Relaxed structures: PtBi

In PtBi, every Pt atom was replaced by Rh or Pd. Each began in the structure of PtBi, and the atoms and the lattice relaxed within its symmetry.

PtBi (P63/mmc), relaxed in LDA (GPAW):
{"group": "P6_3/mmc", "cell": {"a": 4.316, "c": 5.45}, "sites": [["Bi", "2c", "1/3", "2/3", 0.25], ["Pt", "2a", 0, 0, 0]]}

PtBi (P63/mmc), relaxed in MS2 (VASP):
{"group": "P6_3/mmc", "cell": {"a": 4.359, "c": 5.462}, "sites": [["Bi", "2c", "1/3", "2/3", 0.25], ["Pt", "2a", 0, 0, 0]]}

PtBi (P63/mmc), relaxed in PBEsol (CP2K):
{"group": "P6_3/mmc", "cell": {"a": 4.431, "c": 5.499}, "sites": [["Bi", "2c", "1/3", "2/3", 0.25], ["Pt", "2a", 0, 0, 0]]}

RhBi (P63/mmc), relaxed in LDA (GPAW):
{"group": "P6_3/mmc", "cell": {"a": 4.08, "c": 5.601}, "sites": [["Bi", "2c", "1/3", "2/3", 0.25], ["Rh", "2a", 0, 0, 0]]}

RhBi (P63/mmc), relaxed in PBEsol (CP2K):
{"group": "P6_3/mmc", "cell": {"a": 4.22, "c": 5.65}, "sites": [["Bi", "2c", "1/3", "2/3", 0.25], ["Rh", "2a", 0, 0, 0]]}

PdBi (P63/mmc), relaxed in LDA (GPAW):
{"group": "P6_3/mmc", "cell": {"a": 4.218, "c": 5.566}, "sites": [["Bi", "2c", "1/3", "2/3", 0.25], ["Pd", "2a", 0, 0, 0]]}

PdBi (P63/mmc), relaxed in MS2 (VASP):
{"group": "P6_3/mmc", "cell": {"a": 4.248, "c": 5.653}, "sites": [["Bi", "2c", "1/3", "2/3", 0.25], ["Pd", "2a", 0, 0, 0]]}

PdBi (P63/mmc), relaxed in PBEsol (CP2K):
{"group": "P6_3/mmc", "cell": {"a": 4.353, "c": 5.606}, "sites": [["Bi", "2c", "1/3", "2/3", 0.25], ["Pd", "2a", 0, 0, 0]]}

RhBi (P63/mmc), held on the lattice of PtBi, relaxed in PBE (VASP):
{"group": "P6_3/mmc", "cell": {"a": 4.431, "c": 5.565}, "sites": [["Bi", "2c", "1/3", "2/3", 0.25], ["Rh", "2a", 0, 0, 0]]}

RhBi (P63/mmc), held on the lattice of PtBi, relaxed in LDA (GPAW):
{"group": "P6_3/mmc", "cell": {"a": 4.317, "c": 5.45}, "sites": [["Bi", "2c", "1/3", "2/3", 0.25], ["Rh", "2a", 0, 0, 0]]}

RhBi (P63/mmc), held on the lattice of PtBi, relaxed in PBEsol (CP2K):
{"group": "P6_3/mmc", "cell": {"a": 4.431, "c": 5.499}, "sites": [["Bi", "2c", "1/3", "2/3", 0.25], ["Rh", "2a", 0, 0, 0]]}
